Relaxed structures: YSe

The crystal structure of YSe was changed from rocksalt to zinc blende or wurtzite. The composition was held, and the atoms and the lattice relaxed within each structure's symmetry.

YSe (Fm-3m), relaxed in BLYP (VASP):
{"group": "Fm-3m", "cell": {"a": 5.874}, "sites": [["Se", "4a", 0, 0, 0], ["Y", "4b", 0, 0, 0.5]]}

YSe (Fm-3m), relaxed in LDA (SIESTA):
{"group": "Fm-3m", "cell": {"a": 5.66}, "sites": [["Se", "4a", 0, 0, 0], ["Y", "4b", 0, 0, 0.5]]}

YSe (F-43m), relaxed in r2SCAN (VASP):
{"group": "F-43m", "cell": {"a": 6.374}, "sites": [["Se", "4d", 0.25, 0.25, 0.75], ["Y", "4a", 0, 0, 0]]}

YSe (F-43m), relaxed in PBEsol (GPAW):
{"group": "F-43m", "cell": {"a": 6.305}, "sites": [["Se", "4d", 0.25, 0.25, 0.75], ["Y", "4a", 0, 0, 0]]}

YSe (F-43m), relaxed in BLYP (VASP):
{"group": "F-43m", "cell": {"a": 6.492}, "sites": [["Se", "4d", 0.25, 0.25, 0.75], ["Y", "4a", 0, 0, 0]]}

YSe (F-43m), relaxed in SCAN (VASP):
{"group": "F-43m", "cell": {"a": 6.364}, "sites": [["Se", "4d", 0.25, 0.25, 0.75], ["Y", "4a", 0, 0, 0]]}

YSe (F-43m), relaxed in LDA (SIESTA):
{"group": "F-43m", "cell": {"a": 6.268}, "sites": [["Se", "4d", 0.25, 0.25, 0.75], ["Y", "4a", 0, 0, 0]]}

YSe (P63mc), unstable to distortion according to a learned potential, relaxed in r2SCAN (VASP):
{"group": "P6_3mc", "cell": {"a": 4.237, "c": 8.191}, "sites": [["Se", "2b", "1/3", "2/3", 0.357], ["Y", "2b", "1/3", "2/3", 0.019]]}

YSe (P63mc), unstable to distortion according to a learned potential, relaxed in PBEsol (GPAW):
{"group": "P6_3mc", "cell": {"a": 4.11, "c": 8.275}, "sites": [["Se", "2b", "1/3", "2/3", 0.3527], ["Y", "2b", "1/3", "2/3", 0.0233]]}

YSe (P63mc), unstable to distortion according to a learned potential, relaxed in BLYP (VASP) (doubtful: it relaxed to a cell whose proportions differ from the given one's by over 8%):
{"group": "P6_3mc", "cell": {"a": 4.496, "c": 7.861}, "sites": [["Se", "2b", "1/3", "2/3", 0.3678], ["Y", "2b", "1/3", "2/3", 0.0083]]}

YSe (P63mc), unstable to distortion according to a learned potential, relaxed in SCAN (VASP):
{"group": "P6_3mc", "cell": {"a": 4.238, "c": 8.172}, "sites": [["Se", "2b", "1/3", "2/3", 0.3574], ["Y", "2b", "1/3", "2/3", 0.0186]]}

YSe (P63mc), unstable to distortion according to a learned potential, relaxed in LDA (SIESTA):
{"group": "P6_3mc", "cell": {"a": 4.062, "c": 8.278}, "sites": [["Se", "2b", "1/3", "2/3", 0.3515], ["Y", "2b", "1/3", "2/3", 0.0245]]}
